Relaxed structures: PbSnS2

In PbSnS2, every Pb atom was replaced by Zn, Sr, Cd or Hg. Each began in the structure of PbSnS2, and the atoms and the lattice relaxed within its symmetry.

CdSnS2 (Pmm2), held on the lattice of PbSnS2, relaxed in PBEsol (VASP):
{"group": "Pmm2", "cell": {"a": 4.116, "b": 5.823, "c": 4.15}, "sites": [["Cd", "1d", 0.5, 0.5, 0.6842], ["S", "1b", 0, 0.5, 0.2819], ["S", "1c", 0.5, 0, 0.7954], ["Sn", "1a", 0, 0, 0.2386]]}
